Relaxed structures: HfN

The amount of Li in HfN was varied, by putting it in place of one Hf atom in cells of 32, 16 and 8 atoms. In each cell the atoms and the lattice relaxed.

HfN (Fm-3m), relaxed in MS-PBEl (VASP):
{"group": "Fm-3m", "cell": {"a": 4.515}, "sites": [["Hf", "4a", 0, 0, 0], ["N", "4b", 0, 0, 0.5]]}

HfN (Fm-3m), relaxed in rSCAN (GPAW):
{"group": "Fm-3m", "cell": {"a": 4.523}, "sites": [["Hf", "4a", 0, 0, 0], ["N", "4b", 0, 0, 0.5]]}

Li substituting for Hf in HfN (Fm-3m), 6.25% Li, relaxed in r2SCAN (VASP):
{"group": "Im-3m", "cell": {"a": 8.995}, "sites": [["Hf", "6b", 0, 0, 0.5], ["Hf", "24h", 0, 0.2478, 0.2478], ["Li", "2a", 0, 0, 0], ["N", "8c", 0.25, 0.25, 0.25], ["N", "12d", 0, 0.25, 0.5], ["N", "12e", 0, 0, 0.2508]]}

Li substituting for Hf in HfN (Fm-3m), 6.25% Li, relaxed in PBEsol (VASP):
{"group": "Im-3m", "cell": {"a": 8.954}, "sites": [["Hf", "6b", 0, 0, 0.5], ["Hf", "24h", 0, 0.2479, 0.2479], ["Li", "2a", 0, 0, 0], ["N", "8c", 0.25, 0.25, 0.25], ["N", "12d", 0, 0.25, 0.5], ["N", "12e", 0, 0, 0.2504]]}

Li substituting for Hf in HfN (Fm-3m), 6.25% Li, relaxed in MS-PBEl (VASP):
{"group": "Im-3m", "cell": {"a": 9.0}, "sites": [["Hf", "6b", 0, 0, 0.5], ["Hf", "24h", 0, 0.248, 0.248], ["Li", "2a", 0, 0, 0], ["N", "8c", 0.25, 0.25, 0.25], ["N", "12d", 0, 0.25, 0.5], ["N", "12e", 0, 0, 0.2501]]}

Li substituting for Hf in HfN (Fm-3m), 12.5% Li, relaxed in r2SCAN (VASP):
{"group": "Fm-3m", "cell": {"a": 8.975}, "sites": [["Hf", "4b", 0, 0, 0.5], ["Hf", "24d", 0, 0.25, 0.25], ["Li", "4a", 0, 0, 0], ["N", "8c", 0.25, 0.25, 0.25], ["N", "24e", 0, 0, 0.2537]]}

Li substituting for Hf in HfN (Fm-3m), 12.5% Li, relaxed in PBEsol (VASP):
{"group": "Fm-3m", "cell": {"a": 8.935}, "sites": [["Hf", "4b", 0, 0, 0.5], ["Hf", "24d", 0, 0.25, 0.25], ["Li", "4a", 0, 0, 0], ["N", "8c", 0.25, 0.25, 0.25], ["N", "24e", 0, 0, 0.2531]]}

Li substituting for Hf in HfN (Fm-3m), 12.5% Li, relaxed in MS-PBEl (VASP):
{"group": "Fm-3m", "cell": {"a": 8.983}, "sites": [["Hf", "4b", 0, 0, 0.5], ["Hf", "24d", 0, 0.25, 0.25], ["Li", "4a", 0, 0, 0], ["N", "8c", 0.25, 0.25, 0.25], ["N", "24e", 0, 0, 0.253]]}

Li substituting for Hf in HfN (Fm-3m), 25% Li, relaxed in r2SCAN (VASP):
{"group": "Pm-3m", "cell": {"a": 4.441}, "sites": [["Hf", "3c", 0, 0.5, 0.5], ["Li", "1a", 0, 0, 0], ["N", "1b", 0.5, 0.5, 0.5], ["N", "3d", 0, 0, 0.5]]}

Li substituting for Hf in HfN (Fm-3m), 25% Li, relaxed in PBEsol (VASP):
{"group": "Pm-3m", "cell": {"a": 4.424}, "sites": [["Hf", "3c", 0, 0.5, 0.5], ["Li", "1a", 0, 0, 0], ["N", "1b", 0.5, 0.5, 0.5], ["N", "3d", 0, 0, 0.5]]}

Li substituting for Hf in HfN (Fm-3m), 25% Li, relaxed in MS-PBEl (VASP):
{"group": "Pm-3m", "cell": {"a": 4.446}, "sites": [["Hf", "3c", 0, 0.5, 0.5], ["Li", "1a", 0, 0, 0], ["N", "1b", 0.5, 0.5, 0.5], ["N", "3d", 0, 0, 0.5]]}

Li substituting for Hf in HfN (Fm-3m), 25% Li, relaxed in rSCAN (GPAW):
{"group": "Pm-3m", "cell": {"a": 4.452}, "sites": [["Hf", "3c", 0, 0.5, 0.5], ["Li", "1a", 0, 0, 0], ["N", "1b", 0.5, 0.5, 0.5], ["N", "3d", 0, 0, 0.5]]}
